Relaxed structures: Hf2Mo

A uniaxial stress strained Hf2Mo along [010]. Positive strain is tensile. The atoms and the rest of the lattice relaxed, so that the only stress is the imposed one.

Hf2Mo (Cmcm), relaxed in HSE12:
{"group": "Cmcm", "cell": {"a": 3.363, "b": 14.289, "c": 5.009}, "sites": [["Hf", "4c", 0, 0.073, 0.75], ["Hf", "4c", 0, 0.2242, 0.25], ["Mo", "4c", 0, 0.4227, 0.75]]}

Hf2Mo (Cmcm), -1% uniaxial strain along [010], relaxed in r2SCAN:
{"group": "Cmcm", "cell": {"a": 3.395, "b": 14.078, "c": 4.94}, "sites": [["Hf", "4c", 0, 0.0749, 0.75], ["Hf", "4c", 0, 0.228, 0.25], ["Mo", "4c", 0, 0.4209, 0.75]]}

Hf2Mo (Cmcm), -1% uniaxial strain along [010], relaxed in PBEsol:
{"group": "Cmcm", "cell": {"a": 3.366, "b": 13.98, "c": 4.863}, "sites": [["Hf", "4c", 0, 0.0756, 0.75], ["Hf", "4c", 0, 0.2293, 0.25], ["Mo", "4c", 0, 0.4206, 0.75]]}

Hf2Mo (Cmcm), -1% uniaxial strain along [010], relaxed in HSE12:
{"group": "Cmcm", "cell": {"a": 3.372, "b": 14.15, "c": 5.025}, "sites": [["Hf", "4c", 0, 0.0731, 0.75], ["Hf", "4c", 0, 0.2247, 0.25], ["Mo", "4c", 0, 0.4226, 0.75]]}

Hf2Mo (Cmcm), +1% uniaxial strain along [010], relaxed in r2SCAN:
{"group": "Cmcm", "cell": {"a": 3.37, "b": 14.363, "c": 4.913}, "sites": [["Hf", "4c", 0, 0.0749, 0.75], ["Hf", "4c", 0, 0.2268, 0.25], ["Mo", "4c", 0, 0.4212, 0.75]]}

Hf2Mo (Cmcm), +1% uniaxial strain along [010], relaxed in PBEsol:
{"group": "Cmcm", "cell": {"a": 3.343, "b": 14.262, "c": 4.83}, "sites": [["Hf", "4c", 0, 0.0757, 0.75], ["Hf", "4c", 0, 0.228, 0.25], ["Mo", "4c", 0, 0.4208, 0.75]]}

Hf2Mo (Cmcm), +1% uniaxial strain along [010], relaxed in HSE12:
{"group": "Cmcm", "cell": {"a": 3.353, "b": 14.435, "c": 4.996}, "sites": [["Hf", "4c", 0, 0.073, 0.75], ["Hf", "4c", 0, 0.2235, 0.25], ["Mo", "4c", 0, 0.4228, 0.75]]}

Hf2Mo (Cmcm), +2% uniaxial strain along [010], relaxed in r2SCAN:
{"group": "Cmcm", "cell": {"a": 3.36, "b": 14.505, "c": 4.896}, "sites": [["Hf", "4c", 0, 0.0749, 0.75], ["Hf", "4c", 0, 0.2262, 0.25], ["Mo", "4c", 0, 0.4213, 0.75]]}

Hf2Mo (Cmcm), +2% uniaxial strain along [010], relaxed in PBEsol:
{"group": "Cmcm", "cell": {"a": 3.332, "b": 14.403, "c": 4.811}, "sites": [["Hf", "4c", 0, 0.0758, 0.75], ["Hf", "4c", 0, 0.2276, 0.25], ["Mo", "4c", 0, 0.4208, 0.75]]}

Hf2Mo (Cmcm), +2% uniaxial strain along [010], relaxed in HSE12:
{"group": "Cmcm", "cell": {"a": 3.346, "b": 14.578, "c": 4.979}, "sites": [["Hf", "4c", 0, 0.0728, 0.75], ["Hf", "4c", 0, 0.2229, 0.25], ["Mo", "4c", 0, 0.4228, 0.75]]}

Hf2Mo (Cmcm), +2% uniaxial strain along [010], relaxed in HSE06:
{"group": "Cmcm", "cell": {"a": 3.344, "b": 14.575, "c": 4.963}, "sites": [["Hf", "4c", 0, 0.0733, 0.75], ["Hf", "4c", 0, 0.2236, 0.25], ["Mo", "4c", 0, 0.4227, 0.75]]}

Hf2Mo (Cmcm), +2% uniaxial strain along [010], other dimensions held, relaxed in r2SCAN:
{"group": "Cmcm", "cell": {"a": 3.382, "b": 14.505, "c": 4.928}, "sites": [["Hf", "4c", 0, 0.0746, 0.75], ["Hf", "4c", 0, 0.2258, 0.25], ["Mo", "4c", 0, 0.4216, 0.75]]}

Hf2Mo (Cmcm), +2% uniaxial strain along [010], other dimensions held, relaxed in PBEsol:
{"group": "Cmcm", "cell": {"a": 3.354, "b": 14.403, "c": 4.847}, "sites": [["Hf", "4c", 0, 0.0754, 0.75], ["Hf", "4c", 0, 0.227, 0.25], ["Mo", "4c", 0, 0.4212, 0.75]]}

Hf2Mo (Cmcm), +2% uniaxial strain along [010], other dimensions held, relaxed in HSE12:
{"group": "Cmcm", "cell": {"a": 3.362, "b": 14.578, "c": 5.01}, "sites": [["Hf", "4c", 0, 0.0725, 0.75], ["Hf", "4c", 0, 0.2226, 0.25], ["Mo", "4c", 0, 0.423, 0.75]]}
